Computed properties of LiMoSO (R3m)

This crystal was modelled from NaMoSO (R3m; itself made from NaMoO2 by substitution) by replacing Na by Li.

Structure relaxed by PBEsol in the program VASP. Relaxed separately: the machine-learned potential MACE-MPA-0.

Computing times, on virtual CPUs of a shared server
Method | k-points | One run
PBEsol (VASP) | 15×15×15 | 1.9 min on 2 CPUs
SCAN (VASP) | 15×15×15 | 15 min on 2 CPUs
MACE-MPA-0 | n/a | under 1 s on 1 CPU
One run is the wall time to compute the 4-atom cell from scratch, at fixed geometry with those k-points, plus any analysis of its bands, orbitals and charges, which differs between methods.

A machine-learned potential finds that this structure, once disturbed, distorts and gains at least 38 meV per atom. The density of states is a broadened average over interpolated bands, and can be 20% or more from the value at the Fermi level itself. The formation energy's elemental references include the S8 molecule. The Fermi velocity is from interpolated bands, which at times puts it 10 to 20% too low.

data_LiMoSO
_symmetry_space_group_name_H-M 'R3m'
_symmetry_Int_Tables_number 160
_cell_length_a 2.973
_cell_length_b 2.973
_cell_length_c 18.437
_cell_angle_alpha 90
_cell_angle_beta 90
_cell_angle_gamma 120
loop_
_atom_site_label
_atom_site_fract_x
_atom_site_fract_y
_atom_site_fract_z
O1 0 0 0.2445
Li1 0 0 0.5249
S1 0 0 0.7426
Mo1 0 0 0.9879

At 0 K, MACE-MPA-0 finds it unstable, with imaginary vibration at the zone centre (down to 66i cm⁻¹).

Property | PBEsol | MACE-MPA-0
Formation energy (eV/atom) | −1.356 | n/a
Volume per atom (Å³) | 11.76 | 14.95
Density of states at E_F (states/eV per atom) | 0.37 | n/a
Mean Fermi velocity (10⁵ m/s) | 4.7 | n/a

It has no band gap in PBEsol, and the states at the Fermi level are mainly Mo d.